Relaxed structures: NbAuAl2

Biaxial strain was applied to NbAuAl2 in the (100) plane. Positive strain is tensile. The atoms and the rest of the lattice relaxed, so that the only stress is the imposed one.

NbAuAl2 (P4/mmm), relaxed in optB88-vdW (VASP):
{"group": "P4/mmm", "cell": {"a": 4.168, "c": 3.769}, "sites": [["Al", "2e", 0, 0.5, 0.5], ["Au", "1c", 0.5, 0.5, 0], ["Nb", "1a", 0, 0, 0]]}

NbAuAl2 (P4/mmm), relaxed in rMS-RPBEl (VASP):
{"group": "P4/mmm", "cell": {"a": 4.141, "c": 3.763}, "sites": [["Al", "2e", 0, 0.5, 0.5], ["Au", "1c", 0.5, 0.5, 0], ["Nb", "1a", 0, 0, 0]]}

NbAuAl2 (P4/mmm), relaxed in HSE06 (our DFT code):
{"group": "P4/mmm", "cell": {"a": 4.133, "c": 3.759}, "sites": [["Al", "2e", 0, 0.5, 0.5], ["Au", "1c", 0.5, 0.5, 0], ["Nb", "1a", 0, 0, 0]]}

NbAuAl2 (P4/mmm), -2% biaxial strain in the (100) plane, relaxed in r2SCAN (our DFT code):
{"group": "Pmmm", "cell": {"a": 3.682, "b": 4.057, "c": 4.219}, "sites": [["Al", "1d", 0.5, 0, 0.5], ["Al", "1f", 0.5, 0.5, 0], ["Au", "1g", 0, 0.5, 0.5], ["Nb", "1a", 0, 0, 0]]}

NbAuAl2 (P4/mmm), -2% biaxial strain in the (100) plane, relaxed in PBEsol (our DFT code):
{"group": "Pmmm", "cell": {"a": 3.662, "b": 4.042, "c": 4.211}, "sites": [["Al", "1d", 0.5, 0, 0.5], ["Al", "1f", 0.5, 0.5, 0], ["Au", "1g", 0, 0.5, 0.5], ["Nb", "1a", 0, 0, 0]]}

NbAuAl2 (P4/mmm), -2% biaxial strain in the (100) plane, relaxed in optB88-vdW (VASP):
{"group": "Pmmm", "cell": {"a": 3.693, "b": 4.085, "c": 4.254}, "sites": [["Al", "1d", 0.5, 0, 0.5], ["Al", "1f", 0.5, 0.5, 0], ["Au", "1g", 0, 0.5, 0.5], ["Nb", "1a", 0, 0, 0]]}

NbAuAl2 (P4/mmm), -2% biaxial strain in the (100) plane, relaxed in r2SCAN+SOC (our DFT code):
{"group": "Pmmm", "cell": {"a": 3.682, "b": 4.05, "c": 4.212}, "sites": [["Al", "1d", 0.5, 0, 0.5], ["Al", "1f", 0.5, 0.5, 0], ["Au", "1g", 0, 0.5, 0.5], ["Nb", "1a", 0, 0, 0]]}

NbAuAl2 (P4/mmm), -2% biaxial strain in the (100) plane, relaxed in rMS-RPBEl (VASP):
{"group": "Pmmm", "cell": {"a": 3.687, "b": 4.058, "c": 4.22}, "sites": [["Al", "1d", 0.5, 0, 0.5], ["Al", "1f", 0.5, 0.5, 0], ["Au", "1g", 0, 0.5, 0.5], ["Nb", "1a", 0, 0, 0]]}

NbAuAl2 (P4/mmm), -2% biaxial strain in the (100) plane, relaxed in HSE06 (our DFT code):
{"group": "Pmmm", "cell": {"a": 3.684, "b": 4.051, "c": 4.206}, "sites": [["Al", "1d", 0.5, 0, 0.5], ["Al", "1f", 0.5, 0.5, 0], ["Au", "1g", 0, 0.5, 0.5], ["Nb", "1a", 0, 0, 0]]}

NbAuAl2 (P4/mmm), -1% biaxial strain in the (100) plane, relaxed in r2SCAN (our DFT code):
{"group": "Pmmm", "cell": {"a": 3.72, "b": 4.098, "c": 4.178}, "sites": [["Al", "1d", 0.5, 0, 0.5], ["Al", "1f", 0.5, 0.5, 0], ["Au", "1g", 0, 0.5, 0.5], ["Nb", "1a", 0, 0, 0]]}

NbAuAl2 (P4/mmm), -1% biaxial strain in the (100) plane, relaxed in PBEsol (our DFT code):
{"group": "Pmmm", "cell": {"a": 3.7, "b": 4.083, "c": 4.166}, "sites": [["Al", "1d", 0.5, 0, 0.5], ["Al", "1f", 0.5, 0.5, 0], ["Au", "1g", 0, 0.5, 0.5], ["Nb", "1a", 0, 0, 0]]}

NbAuAl2 (P4/mmm), -1% biaxial strain in the (100) plane, relaxed in optB88-vdW (VASP):
{"group": "Pmmm", "cell": {"a": 3.731, "b": 4.126, "c": 4.209}, "sites": [["Al", "1d", 0.5, 0, 0.5], ["Al", "1f", 0.5, 0.5, 0], ["Au", "1g", 0, 0.5, 0.5], ["Nb", "1a", 0, 0, 0]]}

NbAuAl2 (P4/mmm), -1% biaxial strain in the (100) plane, relaxed in r2SCAN+SOC (our DFT code):
{"group": "Pmmm", "cell": {"a": 3.719, "b": 4.091, "c": 4.172}, "sites": [["Al", "1d", 0.5, 0, 0.5], ["Al", "1f", 0.5, 0.5, 0], ["Au", "1g", 0, 0.5, 0.5], ["Nb", "1a", 0, 0, 0]]}

NbAuAl2 (P4/mmm), -1% biaxial strain in the (100) plane, relaxed in rMS-RPBEl (VASP):
{"group": "Pmmm", "cell": {"a": 3.725, "b": 4.099, "c": 4.179}, "sites": [["Al", "1d", 0.5, 0, 0.5], ["Al", "1f", 0.5, 0.5, 0], ["Au", "1g", 0, 0.5, 0.5], ["Nb", "1a", 0, 0, 0]]}

NbAuAl2 (P4/mmm), -1% biaxial strain in the (100) plane, relaxed in HSE06 (our DFT code):
{"group": "Pmmm", "cell": {"a": 3.721, "b": 4.092, "c": 4.169}, "sites": [["Al", "1d", 0.5, 0, 0.5], ["Al", "1f", 0.5, 0.5, 0], ["Au", "1g", 0, 0.5, 0.5], ["Nb", "1a", 0, 0, 0]]}

NbAuAl2 (P4/mmm), +1% biaxial strain in the (100) plane, relaxed in r2SCAN (our DFT code):
{"group": "Pmmm", "cell": {"a": 3.795, "b": 4.101, "c": 4.181}, "sites": [["Al", "1d", 0.5, 0, 0.5], ["Al", "1f", 0.5, 0.5, 0], ["Au", "1g", 0, 0.5, 0.5], ["Nb", "1a", 0, 0, 0]]}

NbAuAl2 (P4/mmm), +1% biaxial strain in the (100) plane, relaxed in PBEsol (our DFT code):
{"group": "Pmmm", "cell": {"a": 3.775, "b": 4.085, "c": 4.166}, "sites": [["Al", "1d", 0.5, 0, 0.5], ["Al", "1f", 0.5, 0.5, 0], ["Au", "1g", 0, 0.5, 0.5], ["Nb", "1a", 0, 0, 0]]}

NbAuAl2 (P4/mmm), +1% biaxial strain in the (100) plane, relaxed in optB88-vdW (VASP):
{"group": "Pmmm", "cell": {"a": 3.806, "b": 4.128, "c": 4.21}, "sites": [["Al", "1d", 0.5, 0, 0.5], ["Al", "1f", 0.5, 0.5, 0], ["Au", "1g", 0, 0.5, 0.5], ["Nb", "1a", 0, 0, 0]]}

NbAuAl2 (P4/mmm), +1% biaxial strain in the (100) plane, relaxed in r2SCAN+SOC (our DFT code):
{"group": "Pmmm", "cell": {"a": 3.794, "b": 4.093, "c": 4.174}, "sites": [["Al", "1d", 0.5, 0, 0.5], ["Al", "1f", 0.5, 0.5, 0], ["Au", "1g", 0, 0.5, 0.5], ["Nb", "1a", 0, 0, 0]]}

NbAuAl2 (P4/mmm), +1% biaxial strain in the (100) plane, relaxed in rMS-RPBEl (VASP):
{"group": "Pmmm", "cell": {"a": 3.8, "b": 4.103, "c": 4.182}, "sites": [["Al", "1d", 0.5, 0, 0.5], ["Al", "1f", 0.5, 0.5, 0], ["Au", "1g", 0, 0.5, 0.5], ["Nb", "1a", 0, 0, 0]]}

NbAuAl2 (P4/mmm), +1% biaxial strain in the (100) plane, relaxed in HSE06 (our DFT code):
{"group": "Pmmm", "cell": {"a": 3.796, "b": 4.097, "c": 4.175}, "sites": [["Al", "1d", 0.5, 0, 0.5], ["Al", "1f", 0.5, 0.5, 0], ["Au", "1g", 0, 0.5, 0.5], ["Nb", "1a", 0, 0, 0]]}

NbAuAl2 (P4/mmm), +2% biaxial strain in the (100) plane, relaxed in r2SCAN (our DFT code):
{"group": "Pmmm", "cell": {"a": 3.832, "b": 4.063, "c": 4.222}, "sites": [["Al", "1d", 0.5, 0, 0.5], ["Al", "1f", 0.5, 0.5, 0], ["Au", "1g", 0, 0.5, 0.5], ["Nb", "1a", 0, 0, 0]]}

NbAuAl2 (P4/mmm), +2% biaxial strain in the (100) plane, relaxed in PBEsol (our DFT code):
{"group": "Pmmm", "cell": {"a": 3.812, "b": 4.046, "c": 4.207}, "sites": [["Al", "1d", 0.5, 0, 0.5], ["Al", "1f", 0.5, 0.5, 0], ["Au", "1g", 0, 0.5, 0.5], ["Nb", "1a", 0, 0, 0]]}

NbAuAl2 (P4/mmm), +2% biaxial strain in the (100) plane, relaxed in optB88-vdW (VASP):
{"group": "Pmmm", "cell": {"a": 3.844, "b": 4.087, "c": 4.252}, "sites": [["Al", "1d", 0.5, 0, 0.5], ["Al", "1f", 0.5, 0.5, 0], ["Au", "1g", 0, 0.5, 0.5], ["Nb", "1a", 0, 0, 0]]}

NbAuAl2 (P4/mmm), +2% biaxial strain in the (100) plane, relaxed in r2SCAN+SOC (our DFT code):
{"group": "Pmmm", "cell": {"a": 3.832, "b": 4.055, "c": 4.215}, "sites": [["Al", "1d", 0.5, 0, 0.5], ["Al", "1f", 0.5, 0.5, 0], ["Au", "1g", 0, 0.5, 0.5], ["Nb", "1a", 0, 0, 0]]}

NbAuAl2 (P4/mmm), +2% biaxial strain in the (100) plane, relaxed in rMS-RPBEl (VASP):
{"group": "Pmmm", "cell": {"a": 3.838, "b": 4.065, "c": 4.223}, "sites": [["Al", "1d", 0.5, 0, 0.5], ["Al", "1f", 0.5, 0.5, 0], ["Au", "1g", 0, 0.5, 0.5], ["Nb", "1a", 0, 0, 0]]}

NbAuAl2 (P4/mmm), +2% biaxial strain in the (100) plane, relaxed in HSE06 (our DFT code):
{"group": "Pmmm", "cell": {"a": 3.834, "b": 4.063, "c": 4.216}, "sites": [["Al", "1d", 0.5, 0, 0.5], ["Al", "1f", 0.5, 0.5, 0], ["Au", "1g", 0, 0.5, 0.5], ["Nb", "1a", 0, 0, 0]]}

NbAuAl2 (P4/mmm), +2% biaxial strain in the (100) plane, other dimensions held, relaxed in r2SCAN (our DFT code):
{"group": "Pmmm", "cell": {"a": 3.832, "b": 4.139, "c": 4.222}, "sites": [["Al", "1d", 0.5, 0, 0.5], ["Al", "1f", 0.5, 0.5, 0], ["Au", "1g", 0, 0.5, 0.5], ["Nb", "1a", 0, 0, 0]]}

NbAuAl2 (P4/mmm), +2% biaxial strain in the (100) plane, other dimensions held, relaxed in PBEsol (our DFT code):
{"group": "Pmmm", "cell": {"a": 3.812, "b": 4.125, "c": 4.207}, "sites": [["Al", "1d", 0.5, 0, 0.5], ["Al", "1f", 0.5, 0.5, 0], ["Au", "1g", 0, 0.5, 0.5], ["Nb", "1a", 0, 0, 0]]}

NbAuAl2 (P4/mmm), +2% biaxial strain in the (100) plane, other dimensions held, relaxed in optB88-vdW (VASP):
{"group": "Pmmm", "cell": {"a": 3.844, "b": 4.168, "c": 4.252}, "sites": [["Al", "1d", 0.5, 0, 0.5], ["Al", "1f", 0.5, 0.5, 0], ["Au", "1g", 0, 0.5, 0.5], ["Nb", "1a", 0, 0, 0]]}

NbAuAl2 (P4/mmm), +2% biaxial strain in the (100) plane, other dimensions held, relaxed in r2SCAN+SOC (our DFT code):
{"group": "Pmmm", "cell": {"a": 3.832, "b": 4.132, "c": 4.215}, "sites": [["Al", "1d", 0.5, 0, 0.5], ["Al", "1f", 0.5, 0.5, 0], ["Au", "1g", 0, 0.5, 0.5], ["Nb", "1a", 0, 0, 0]]}

NbAuAl2 (P4/mmm), +2% biaxial strain in the (100) plane, other dimensions held, relaxed in rMS-RPBEl (VASP):
{"group": "Pmmm", "cell": {"a": 3.838, "b": 4.141, "c": 4.223}, "sites": [["Al", "1d", 0.5, 0, 0.5], ["Al", "1f", 0.5, 0.5, 0], ["Au", "1g", 0, 0.5, 0.5], ["Nb", "1a", 0, 0, 0]]}

NbAuAl2 (P4/mmm), +2% biaxial strain in the (100) plane, other dimensions held, relaxed in HSE06 (our DFT code):
{"group": "Pmmm", "cell": {"a": 3.834, "b": 4.133, "c": 4.216}, "sites": [["Al", "1d", 0.5, 0, 0.5], ["Al", "1f", 0.5, 0.5, 0], ["Au", "1g", 0, 0.5, 0.5], ["Nb", "1a", 0, 0, 0]]}
